Monoclinic Ta4Al3Si3 from first principles

Ta4Al3Si3 was derived from Ta2Al3 (C2/m) by making a 1 + 1 superlattice of Al and Si (010) planes ({001} on the underlying tetragonal axes).

r2SCAN: meta-GGA DFT (VASP), gave the structure
PET-OMat-S: machine-learned potential, relaxed for itself

Computing times, on virtual CPUs of a shared Intel Xeon server
Method | k-points | One run
r2SCAN (VASP) | 9×5×5 | not given
r2SCAN (GPAW) | 9×5×5 | 1.9 min on 8 CPUs
mTASK (VASP) | 9×5×5 | not given
LAK (VASP) | 9×5×5 | not given
PET-OMat-S | n/a | under 1 s on 1 CPU
One run is the wall time to compute the 10-atom cell from scratch, at fixed geometry with those k-points, plus any analysis of its bands, orbitals and charges, which differs between methods.

The density of states is a broadened average over interpolated bands, and can be 20% or more from the value at the Fermi level itself.

The crystal is monoclinic (P2/m). Its primitive cell in POSCAR format:
Ta4Al3Si3
1.0
0 0 -3.6836
0.0494 -6.2091 0
-6.7936 -0.0716 0
Si Al Ta
3 3 4
Direct
0 0 0
0 0.5928 0.7966
0 0.4072 0.2034
0.5 0.5 0.5
0.5 0.0945 0.3063
0.5 0.9055 0.6937
0 0.2231 0.5861
0.5 0.7203 0.0769
0 0.7769 0.4139
0.5 0.2797 0.9231

Property | r2SCAN | PET-OMat-S
Formation energy (eV/atom) | −0.269 | −0.259
Volume per atom (Å³) | 15.54 | 15.77
Bulk modulus (GPa) | n/a | 154
Density of states within 0.4 eV of E_F (states/eV per atom) | 0.43 | n/a

It has no band gap in r2SCAN, and the states at the Fermi level are mainly Ta d.

At 0 K, PET-OMat-S finds it unstable, with imaginary vibration in a supercell of 80 atoms (down to 37i cm⁻¹).